Relaxed structures: BN

A uniaxial stress strained a sheet of BN along a shortest lattice vector. Positive strain is tensile. The atoms and the rest of the lattice relaxed, so that the only stress is the imposed one.

A sheet of BN, -2.4% uniaxial strain along a shortest lattice vector, relaxed in PBE (Quantum ESPRESSO):
2
Lattice="2.4512 0 0 -1.2256 2.1869 0 0 0 13" pbc="T T F"
B 0 0.005 6.5
N 0 1.453 6.5

A sheet of BN, -1.2% uniaxial strain along a shortest lattice vector, relaxed in PBE (Quantum ESPRESSO):
2
Lattice="2.4813 0 0 -1.2406 2.1809 0 0 0 13" pbc="T T F"
B 0 0.002 6.5
N 0 1.452 6.5

A sheet of BN, +1.2% uniaxial strain along a shortest lattice vector, relaxed in PBE (Quantum ESPRESSO):
2
Lattice="2.5416 0 0 -1.2708 2.1692 0 0 0 13" pbc="T T F"
N 0 1.448 6.5
B 1.271 2.167 6.5

A sheet of BN, +2.4% uniaxial strain along a shortest lattice vector, relaxed in PBE (Quantum ESPRESSO):
2
Lattice="2.5717 0 0 -1.2858 2.1637 0 0 0 13" pbc="T T F"
N 0 1.446 6.5
B 1.286 2.16 6.5

A sheet of BN, +2.4% uniaxial strain along a shortest lattice vector, other dimensions held, relaxed in PBE (Quantum ESPRESSO):
2
Lattice="2.5717 0 0 -1.2858 2.175 0 0 0 13" pbc="T T F"
N 0 1.453 6.5
B 1.286 2.172 6.5
